Computed properties of SrMgCdN2 (I4mm)

This crystal was modelled from SrCaZnN2 (I4mm) by replacing Ca by Mg, then replacing Zn by Cd.

The geometry is from r2SCAN (our DFT code, 500 eV cutoff) under symmetry constraints. Values from the hybrid HSE06 (our DFT code), PBEsol (our DFT code) and the machine-learned potential MACE-MPA-0 follow a separate relaxation.

Computing times, on virtual CPUs of a shared AMD EPYC server
Method | k-points | One run
r2SCAN (our DFT code) | 11×11×11 | 82 s on 1 CPU
r2SCAN (VASP) | 11×11×11 | not given
PBEsol (our DFT code) | 11×11×11 | 51 s on 1 CPU
SCAN+rVV10 (VASP) | 11×11×11 | not given
LAK (VASP) | 11×11×11 | not given
HSE06 (our DFT code) | 4×4×4 | 48 s on 1 CPU
HSE12s (VASP) | 4×4×4 | not given
MACE-MPA-0 | n/a | under 1 s on 1 CPU
One run is the wall time to compute the 5-atom cell from scratch, at fixed geometry with those k-points, plus any analysis of its bands, orbitals and charges, which differs between methods. Semilocal runs correct the energies, forces and stresses of HSE06 (our DFT code) and HSE12s (VASP) for a coarse k-mesh, and a single run's time leaves them out.

A machine-learned potential finds that this structure, once disturbed, distorts and gains at least 118 meV per atom. The HSE06 k-mesh is coarse, which can put its gap about 0.05 eV off. The density of states is a broadened average over interpolated bands, and can be 20% or more from the value at the Fermi level itself.

Property | r2SCAN | HSE06 | PBEsol | MACE-MPA-0
Band gap (eV) | 0.16 | 0.73 | 0.00 | n/a
Formation energy (eV/atom) | −0.260 | −0.087 | −0.228 | −0.190
Volume per atom (Å³) | 17.36 | 17.34 | 17.01 | 17.69
Density of states at E_F (states/eV per atom) | n/a | n/a | 0.06 | n/a
Highest phonon at Γ (cm⁻¹) | 651 | n/a | 643 | 636

LDA in the program Quantum ESPRESSO disagrees on the formation energy, giving −0.407 eV/atom.

At 0 K, r2SCAN finds it unstable, with imaginary vibration at the zone centre (down to 202i cm⁻¹).

The crystal is tetragonal (I4mm). Its primitive cell in extended XYZ format, in Å:
5
Lattice="-3.6179 0 0 0 -3.6179 0 -1.809 -1.809 6.6324" pbc="T T T"
N -1.809 -1.809 0.01
N -1.809 -1.809 4.105
Mg -3.618 -3.618 4.487
Cd -1.809 -1.809 2.073
Sr -1.809 -1.809 6.511